Cubic ScRhCuMg from first principles

This crystal was derived from ScRhCuAl (F-43m) by replacing Al by Mg.

Method
Our DFT code relaxed the cell in r2SCAN, with our DFT code's soft PAW datasets, plane waves to 500 eV, Gaussian smearing of 0.1 eV. A copy was also relaxed with the hybrid HSE06 (our DFT code).

Computing times, on virtual CPUs of a shared AMD EPYC server
Method | k-points | One run
r2SCAN (our DFT code) | 10×10×10 | 29 s on 1 CPU
OFR2 (VASP) | 10×10×10 | not given
LAK (VASP) | 10×10×10 | not given
HSE06 (our DFT code) | 8×8×8 | 28 s on 4 CPUs
One run is the wall time to compute the 4-atom cell from scratch, at fixed geometry with those k-points, plus any analysis of its bands, orbitals and charges, which differs between methods.

The plasma energy is the unscreened one, from the bands' slopes on the Fermi surface, which was sampled on a fine grid of its own, and not on the k-mesh. It is not the plasmon's energy, which is shifted by transitions between bands. Among metals that have been measured, Drude fits to optical data mostly come within 10% of such values for simple and noble metals. They are up to about 40% lower for transition metals and their compounds, and lower still for strongly correlated ones. The resistivity is only the part that phonons cause in a perfect, ordered crystal, by the Boltzmann equation with harmonic phonons and no thermal expansion. ABINIT's is scaled to our DFT code's PBEsol plasma energy. In tests, half of 74 compounds measured 1.1 to 2 times r2SCAN's value, or 1.2 to 2.1 times PBEsol's, in part from their defects. A quarter measured more, carbides often several times as much, and a few about a third less than was computed. HSE06 tends to make a metal's bands too wide and its moments too large, so a GGA is often nearer to measurement.

Properties
Property | r2SCAN | HSE06
Formation energy (eV/atom) | −0.504 | −0.583
Volume per atom (Å³) | 15.86 | 16.05
Resistivity from phonons at 300 K (mean over directions), in μΩ cm | 15.8 | n/a
Drude plasma energy (mean over directions), in eV | 5.75 | n/a

It has no band gap in r2SCAN. It has none in HSE06 either. In ABINIT, PBEsol gives a resistivity from phonons at 300 K (mean over directions) of 18.2 μΩ cm (while in our DFT code it gives 16.1 μΩ cm).

Stability
At 0 K, r2SCAN finds no imaginary vibration in a supercell of 256 atoms.

Structure
The crystal is cubic (F-43m). Its primitive cell in POSCAR format:
ScRhCuMg
1.0
0 3.1658 3.1658
3.1658 0 3.1658
3.1658 3.1658 0
Mg Sc Cu Rh
1 1 1 1
Direct
0.5 0.5 0.5
0 0 0
0.25 0.25 0.25
0.75 0.75 0.75